Relaxed structures: AuIn2

In AuIn2, one In atom in 16 was replaced by Ag or Hg. All runs used one cell of 24 atoms, in which the atoms and the lattice relaxed.

AuIn2 (Fm-3m), relaxed in BEEF-vdW (VASP):
{"group": "Fm-3m", "cell": {"a": 6.81}, "sites": [["Au", "4a", 0, 0, 0], ["In", "8c", 0.25, 0.25, 0.25]]}

AuIn2 (Fm-3m), relaxed in HSE12 (our DFT code):
{"group": "Fm-3m", "cell": {"a": 6.56}, "sites": [["Au", "4a", 0, 0, 0], ["In", "8c", 0.25, 0.25, 0.25]]}

Ag substituting for In in AuIn2 (Fm-3m), 1 in 16, relaxed in r2SCAN (our DFT code):
{"group": "F-43m", "cell": {"a": 13.097}, "sites": [["Ag", "4a", 0, 0, 0], ["Au", "16e", 0.1242, 0.1242, 0.6242], ["Au", "16e", 0.1268, 0.1268, 0.1268], ["In", "4b", 0, 0, 0.5], ["In", "4c", 0.25, 0.25, 0.25], ["In", "4d", 0.25, 0.25, 0.75], ["In", "24f", 0, 0, 0.2439], ["In", "24g", 0.0012, 0.25, 0.75]]}

Ag substituting for In in AuIn2 (Fm-3m), 1 in 16, relaxed in PBEsol (our DFT code):
{"group": "F-43m", "cell": {"a": 13.027}, "sites": [["Ag", "4a", 0, 0, 0], ["Au", "16e", 0.1241, 0.1241, 0.6241], ["Au", "16e", 0.1264, 0.1264, 0.1264], ["In", "4b", 0, 0, 0.5], ["In", "4c", 0.25, 0.25, 0.25], ["In", "4d", 0.25, 0.25, 0.75], ["In", "24f", 0, 0, 0.2436], ["In", "24g", 0.001, 0.25, 0.75]]}

Ag substituting for In in AuIn2 (Fm-3m), 1 in 16, relaxed in BEEF-vdW (VASP):
{"group": "F-43m", "cell": {"a": 13.571}, "sites": [["Ag", "4a", 0, 0, 0], ["Au", "16e", 0.1236, 0.1236, 0.6236], ["Au", "16e", 0.1261, 0.1261, 0.1261], ["In", "4b", 0, 0, 0.5], ["In", "4c", 0.25, 0.25, 0.25], ["In", "4d", 0.25, 0.25, 0.75], ["In", "24f", 0, 0, 0.2434], ["In", "24g", 0.0007, 0.25, 0.75]]}

Ag substituting for In in AuIn2 (Fm-3m), 1 in 16, relaxed in HSE12 (our DFT code):
{"group": "F-43m", "cell": {"a": 13.088}, "sites": [["Ag", "4a", 0, 0, 0], ["Au", "16e", 0.1244, 0.1244, 0.6244], ["Au", "16e", 0.1271, 0.1271, 0.1271], ["In", "4b", 0, 0, 0.5], ["In", "4c", 0.25, 0.25, 0.25], ["In", "4d", 0.25, 0.25, 0.75], ["In", "24f", 0, 0, 0.2443], ["In", "24g", 0.0012, 0.25, 0.75]]}

Ag substituting for In in AuIn2 (Fm-3m), 1 in 16, relaxed in HSE06 (our DFT code):
{"group": "F-43m", "cell": {"a": 13.123}, "sites": [["Ag", "4a", 0, 0, 0], ["Au", "16e", 0.1243, 0.1243, 0.6243], ["Au", "16e", 0.127, 0.127, 0.127], ["In", "4b", 0, 0, 0.5], ["In", "4c", 0.25, 0.25, 0.25], ["In", "4d", 0.25, 0.25, 0.75], ["In", "24f", 0, 0, 0.2441], ["In", "24g", 0.0012, 0.25, 0.75]]}

Hg substituting for In in AuIn2 (Fm-3m), 1 in 16, relaxed in r2SCAN (our DFT code):
{"group": "F-43m", "cell": {"a": 13.142}, "sites": [["Au", "16e", 0.1248, 0.1248, 0.6248], ["Au", "16e", 0.1274, 0.1274, 0.1274], ["Hg", "4a", 0, 0, 0], ["In", "4b", 0, 0, 0.5], ["In", "4c", 0.25, 0.25, 0.25], ["In", "4d", 0.25, 0.25, 0.75], ["In", "24f", 0, 0, 0.2476], ["In", "24g", 0.0012, 0.25, 0.75]]}

Hg substituting for In in AuIn2 (Fm-3m), 1 in 16, relaxed in PBEsol (our DFT code):
{"group": "F-43m", "cell": {"a": 13.07}, "sites": [["Au", "16e", 0.1247, 0.1247, 0.6247], ["Au", "16e", 0.1271, 0.1271, 0.1271], ["Hg", "4a", 0, 0, 0], ["In", "4b", 0, 0, 0.5], ["In", "4c", 0.25, 0.25, 0.25], ["In", "4d", 0.25, 0.25, 0.75], ["In", "24f", 0, 0, 0.2474], ["In", "24g", 0.001, 0.25, 0.75]]}

Hg substituting for In in AuIn2 (Fm-3m), 1 in 16, relaxed in BEEF-vdW (VASP):
{"group": "F-43m", "cell": {"a": 13.638}, "sites": [["Au", "16e", 0.1246, 0.1246, 0.6246], ["Au", "16e", 0.1278, 0.1278, 0.1278], ["Hg", "4a", 0, 0, 0], ["In", "4b", 0, 0, 0.5], ["In", "4c", 0.25, 0.25, 0.25], ["In", "4d", 0.25, 0.25, 0.75], ["In", "24f", 0, 0, 0.2474], ["In", "24g", 0.0011, 0.25, 0.75]]}

Hg substituting for In in AuIn2 (Fm-3m), 1 in 16, relaxed in HSE12 (our DFT code):
{"group": "F-43m", "cell": {"a": 13.134}, "sites": [["Au", "16e", 0.1249, 0.1249, 0.6249], ["Au", "16e", 0.1272, 0.1272, 0.1272], ["Hg", "4a", 0, 0, 0], ["In", "4b", 0, 0, 0.5], ["In", "4c", 0.25, 0.25, 0.25], ["In", "4d", 0.25, 0.25, 0.75], ["In", "24f", 0, 0, 0.2479], ["In", "24g", 0.0011, 0.25, 0.75]]}

Hg substituting for In in AuIn2 (Fm-3m), 1 in 16, relaxed in HSE06 (our DFT code):
{"group": "F-43m", "cell": {"a": 13.166}, "sites": [["Au", "16e", 0.1248, 0.1248, 0.6248], ["Au", "16e", 0.1272, 0.1272, 0.1272], ["Hg", "4a", 0, 0, 0], ["In", "4b", 0, 0, 0.5], ["In", "4c", 0.25, 0.25, 0.25], ["In", "4d", 0.25, 0.25, 0.75], ["In", "24f", 0, 0, 0.2477], ["In", "24g", 0.001, 0.25, 0.75]]}
